Relaxed structures: RhCoNiAl3

The amount of In in RhCoNiAl3 was varied, by putting it in place of one Al atom (next to 6 Al, 3 Co, 2 Ni and 3 Rh) in cells of 36, 18 and 12 atoms. In each cell the atoms and the lattice relaxed.

RhCoNiAl3 (P3m1), spin-polarized, relaxed in HSE06 (doubtful):
{"group": "P3m1", "cell": {"a": 4.122, "c": 5.084}, "sites": [["Al", "1a", 0, 0, 0.5054], ["Al", "1b", "1/3", "2/3", 0.1599], ["Al", "1c", "2/3", "1/3", 0.8345], ["Co", "1a", 0, 0, 0.9993], ["Ni", "1b", "1/3", "2/3", 0.664], ["Rh", "1c", "2/3", "1/3", 0.337]]}

In substituting for Al (next to 6 Al, 3 Co, 2 Ni and 3 Rh) in RhCoNiAl3 (P3m1), 5.56% In, spin-polarized, relaxed in PBEsol:
{"group": "P31m", "cell": {"a": 7.126, "c": 10.104}, "sites": [["Al", "1a", 0, 0, 0.578], ["Al", "2b", "1/3", "2/3", 0.0769], ["Al", "2b", "1/3", "2/3", 0.5781], ["Al", "3c", 0, 0.3338, 0.4192], ["Al", "3c", 0, 0.3354, 0.9164], ["Al", "3c", 0, 0.6662, 0.7529], ["Al", "3c", 0, 0.6685, 0.2566], ["Co", "3c", 0, 0.6588, 0.9966], ["Co", "3c", 0, 0.6663, 0.5004], ["In", "1a", 0, 0, 0.0765], ["Ni", "1a", 0, 0, 0.3396], ["Ni", "1a", 0, 0, 0.824], ["Ni", "2b", "1/3", "2/3", 0.3356], ["Ni", "2b", "1/3", "2/3", 0.8322], ["Rh", "3c", 0, 0.3338, 0.6663], ["Rh", "3c", 0, 0.3437, 0.1703]]}

In substituting for Al (next to 6 Al, 3 Co, 2 Ni and 3 Rh) in RhCoNiAl3 (P3m1), 5.56% In, spin-polarized, relaxed in HSE06 (doubtful):
{"group": "P31m", "cell": {"a": 7.181, "c": 10.228}, "sites": [["Al", "1a", 0, 0, 0.4203], ["Al", "2b", "1/3", "2/3", 0.4195], ["Al", "2b", "1/3", "2/3", 0.9193], ["Al", "3c", 0, 0.3321, 0.7448], ["Al", "3c", 0, 0.3336, 0.2491], ["Al", "3c", 0, 0.6646, 0.0851], ["Al", "3c", 0, 0.6661, 0.5815], ["Co", "3c", 0, 0.3335, 0.4995], ["Co", "3c", 0, 0.3414, 0.0032], ["In", "1a", 0, 0, 0.9224], ["Ni", "1a", 0, 0, 0.1774], ["Ni", "1a", 0, 0, 0.6621], ["Ni", "2b", "1/3", "2/3", 0.1689], ["Ni", "2b", "1/3", "2/3", 0.6662], ["Rh", "3c", 0, 0.6562, 0.8282], ["Rh", "3c", 0, 0.6661, 0.332]]}

In substituting for Al (next to 6 Al, 3 Co, 2 Ni and 3 Rh) in RhCoNiAl3 (P3m1), 11.1% In, spin-polarized, relaxed in PBEsol:
18
Lattice="4.1395 0 5.0724 -2.0697 3.5849 5.0724 -2.0697 -3.5849 5.0724" pbc="T T T"
Al 0.003 0.013 2.59
Co 0.047 0.029 5.048
Al 2.07 -1.195 5.847
In -2.07 -1.195 5.852
Al 0 2.39 5.874
Rh 0.061 -2.427 6.791
Rh 2.007 1.16 6.791
Rh -2.069 1.266 6.791
Al -0.013 -0.004 7.662
Ni 2.07 -1.195 8.372
Ni -2.07 -1.195 8.511
Ni 0 2.39 8.462
Al -0.011 -2.399 9.308
Al -2.056 1.19 9.308
Al 2.067 1.209 9.308
Co -0.049 0.027 10.12
Co 2.071 3.529 10.12
Al 0.01 -0.009 12.735

In substituting for Al (next to 6 Al, 3 Co, 2 Ni and 3 Rh) in RhCoNiAl3 (P3m1), 11.1% In, spin-polarized, relaxed in HSE06 (doubtful):
18
Lattice="4.1735 0 5.1345 -2.0868 3.6144 5.1345 -2.0868 -3.6144 5.1345" pbc="T T T"
Al 0.002 0.008 2.603
Co 0.049 0.032 5.112
In -2.087 -1.205 5.934
Al 2.087 -1.205 5.948
Al 0 2.41 5.974
Rh 0.063 -2.447 6.892
Rh 2.023 1.169 6.892
Rh -2.086 1.278 6.892
Al -0.008 -0.002 7.738
Ni 2.087 -1.205 8.464
Ni -2.087 -1.205 8.6
Ni 0 2.41 8.553
Al -0.011 -2.419 9.41
Al -2.074 1.2 9.41
Al 2.084 1.218 9.41
Co -0.052 0.027 10.247
Co 2.09 3.556 10.247
Al 0.006 -0.006 12.872

In substituting for Al (next to 6 Al, 3 Co, 2 Ni and 3 Rh) in RhCoNiAl3 (P3m1), 16.7% In, spin-polarized, relaxed in PBEsol:
12
Lattice="4.1383 0 0 -2.0692 3.5839 0 0 0 10.3182" pbc="T T T"
In 0 2.389 0.778
Rh 2.069 1.195 1.899
Al 0 0 2.718
Ni 0 2.389 3.547
Al 2.069 1.195 4.371
Co 0 0 5.188
Al 0 2.389 5.972
Rh 2.069 1.195 6.858
Al 0 0 7.72
Ni 0 2.389 8.482
Al 2.069 1.195 9.402
Co 0 0 10.133

In substituting for Al (next to 6 Al, 3 Co, 2 Ni and 3 Rh) in RhCoNiAl3 (P3m1), 16.7% In, spin-polarized, relaxed in HSE06 (doubtful):
12
Lattice="4.1779 0 0 -2.0889 3.6181 0 0 0 10.4242" pbc="T T T"
In 0 2.412 0.817
Rh 2.089 1.206 1.92
Al 0 0 2.722
Ni 0 2.412 3.561
Al 2.089 1.206 4.407
Co 0 0 5.237
Al 0 2.412 6.049
Rh 2.089 1.206 6.954
Al 0 0 7.777
Ni 0 2.412 8.565
Al 2.089 1.206 9.462
Co 0 0 10.286
